Relaxed structures: Au8Ag3Ga2

One point defect at a time was put into Au8Ag3Ga2: Ag vacancy (12-fold site); Au-on-Ag antisite (10-fold site); Au interstitial. The perfect cell has 26 atoms. Its lattice was held, and the atoms relaxed.

A neutral Ag vacancy (12-fold site) in Au8Ag3Ga2 (Cmmm), 26-atom cell, relaxed in r2SCAN:
{"group": "Immm", "cell": {"a": 7.832, "b": 8.011, "c": 15.584}, "sites": [["Ag", "2d", 0, 0.5, 0], ["Ag", "8n", 0.2344, 0.2609, 0.5], ["Au", "8l", 0, 0.2477, 0.1346], ["Au", "8l", 0, 0.2511, 0.3593], ["Au", "8m", 0.2459, 0, 0.3668], ["Au", "8m", 0.249, 0.5, 0.3642], ["Ga", "4i", 0, 0, 0.2488], ["Ga", "4j", 0, 0.5, 0.2472]]}

A neutral Ag vacancy (12-fold site) in Au8Ag3Ga2 (Cmmm), 26-atom cell, relaxed in PBEsol:
{"group": "Immm", "cell": {"a": 7.724, "b": 7.924, "c": 15.539}, "sites": [["Ag", "2c", 0, 0, 0.5], ["Ag", "8n", 0.2347, 0.2401, 0], ["Au", "8l", 0, 0.2488, 0.1395], ["Au", "8l", 0, 0.2523, 0.3668], ["Au", "8m", 0.2456, 0.5, 0.1321], ["Au", "8m", 0.2489, 0, 0.1341], ["Ga", "4i", 0, 0, 0.2528], ["Ga", "4j", 0, 0.5, 0.2515]]}

A neutral Au-on-Ag antisite (10-fold site) in Au8Ag3Ga2 (Cmmm), 26-atom cell, relaxed in r2SCAN:
{"group": "Imm2", "cell": {"a": 8.011, "b": 15.584, "c": 7.832}, "sites": [["Ag", "2a", 0, 0, 0.5323], ["Ag", "2a", 0, 0, 0.9677], ["Ag", "2b", 0, 0.5, 0.0282], ["Ag", "4c", 0.2486, 0.5, 0.7508], ["Au", "2b", 0, 0.5, 0.4722], ["Au", "4d", 0, 0.1336, 0.2491], ["Au", "4d", 0, 0.1457, 0.7506], ["Au", "4d", 0, 0.357, 0.2498], ["Au", "4d", 0, 0.363, 0.7517], ["Au", "8e", 0.2491, 0.1347, 0.5042], ["Au", "8e", 0.2496, 0.3656, 0.4956], ["Ga", "8e", 0.2471, 0.247, 0.2491]]}

A neutral Au-on-Ag antisite (10-fold site) in Au8Ag3Ga2 (Cmmm), 26-atom cell, relaxed in PBEsol:
{"group": "Imm2", "cell": {"a": 7.924, "b": 15.539, "c": 7.724}, "sites": [["Ag", "2a", 0, 0, 0.9727], ["Ag", "2b", 0, 0.5, 0.032], ["Ag", "2b", 0, 0.5, 0.468], ["Ag", "4c", 0.2496, 0, 0.2491], ["Au", "2a", 0, 0, 0.5266], ["Au", "4d", 0, 0.1354, 0.2488], ["Au", "4d", 0, 0.142, 0.7502], ["Au", "4d", 0, 0.355, 0.2496], ["Au", "4d", 0, 0.3673, 0.7506], ["Au", "8e", 0.2493, 0.3666, 0.4954], ["Au", "8e", 0.2498, 0.133, 0.5048], ["Ga", "8e", 0.2472, 0.2533, 0.7507]]}

A neutral Au interstitial in Au8Ag3Ga2 (Cmmm), 26-atom cell, relaxed in r2SCAN:
{"group": "Immm", "cell": {"a": 7.832, "b": 8.011, "c": 15.584}, "sites": [["Ag", "2b", 0, 0.5, 0.5], ["Ag", "2c", 0, 0, 0.5], ["Ag", "8n", 0.2331, 0.2653, 0], ["Au", "2a", 0, 0, 0], ["Au", "8l", 0, 0.2492, 0.3637], ["Au", "8l", 0, 0.2517, 0.1436], ["Au", "8m", 0.2469, 0.5, 0.1384], ["Au", "8m", 0.2493, 0, 0.1363], ["Ga", "4i", 0, 0, 0.2516], ["Ga", "4j", 0, 0.5, 0.2528]]}

A neutral Au interstitial in Au8Ag3Ga2 (Cmmm), 26-atom cell, relaxed in PBEsol:
{"group": "Immm", "cell": {"a": 7.724, "b": 7.924, "c": 15.539}, "sites": [["Ag", "2b", 0, 0.5, 0.5], ["Ag", "2c", 0, 0, 0.5], ["Ag", "8n", 0.2344, 0.2645, 0], ["Au", "2a", 0, 0, 0], ["Au", "8l", 0, 0.2491, 0.3645], ["Au", "8l", 0, 0.2515, 0.142], ["Au", "8m", 0.2468, 0.5, 0.1373], ["Au", "8m", 0.2494, 0, 0.1353], ["Ga", "4i", 0, 0, 0.2515], ["Ga", "4j", 0, 0.5, 0.2525]]}
